Relaxed structures: BaFe2P2

In BaFe2P2, every Fe atom was replaced by Mn or Ru. Each began in the structure of BaFe2P2, and the atoms and the lattice relaxed within its symmetry.

BaFe2P2 (I4/mmm), relaxed in PBEsol (VASP):
{"group": "I4/mmm", "cell": {"a": 3.774, "c": 12.071}, "sites": [["Ba", "2a", 0, 0, 0], ["Fe", "4d", 0, 0.5, 0.25], ["P", "4e", 0, 0, 0.3403]]}

BaFe2P2 (I4/mmm), relaxed in RPBE (Quantum ESPRESSO):
{"group": "I4/mmm", "cell": {"a": 3.846, "c": 12.46}, "sites": [["Ba", "2a", 0, 0, 0], ["Fe", "4d", 0, 0.5, 0.25], ["P", "4e", 0, 0, 0.3384]]}

BaFe2P2 (I4/mmm), relaxed in revPBE (SIESTA):
{"group": "I4/mmm", "cell": {"a": 3.86, "c": 12.331}, "sites": [["Ba", "2a", 0, 0, 0], ["Fe", "4d", 0, 0.5, 0.25], ["P", "4e", 0, 0, 0.3403]]}

BaMn2P2 (I4/mmm), spin-polarized, relaxed in PBEsol (VASP):
{"group": "I4/mmm", "cell": {"a": 3.753, "c": 12.596}, "sites": [["Ba", "2a", 0, 0, 0], ["Mn", "4d", 0, 0.5, 0.25], ["P", "4e", 0, 0, 0.3479]]}

BaRu2P2 (I4/mmm), relaxed in PBEsol (VASP):
{"group": "I4/mmm", "cell": {"a": 4.015, "c": 11.936}, "sites": [["Ba", "2a", 0, 0, 0], ["P", "4e", 0, 0, 0.345], ["Ru", "4d", 0, 0.5, 0.25]]}

BaRu2P2 (I4/mmm), relaxed in RPBE (Quantum ESPRESSO):
{"group": "I4/mmm", "cell": {"a": 4.077, "c": 12.39}, "sites": [["Ba", "2a", 0, 0, 0], ["P", "4e", 0, 0, 0.3423], ["Ru", "4d", 0, 0.5, 0.25]]}

BaRu2P2 (I4/mmm), held on the lattice of BaFe2P2, relaxed in PBEsol (VASP):
{"group": "I4/mmm", "cell": {"a": 3.774, "c": 12.071}, "sites": [["Ba", "2a", 0, 0, 0], ["P", "4e", 0, 0, 0.3535], ["Ru", "4d", 0, 0.5, 0.25]]}
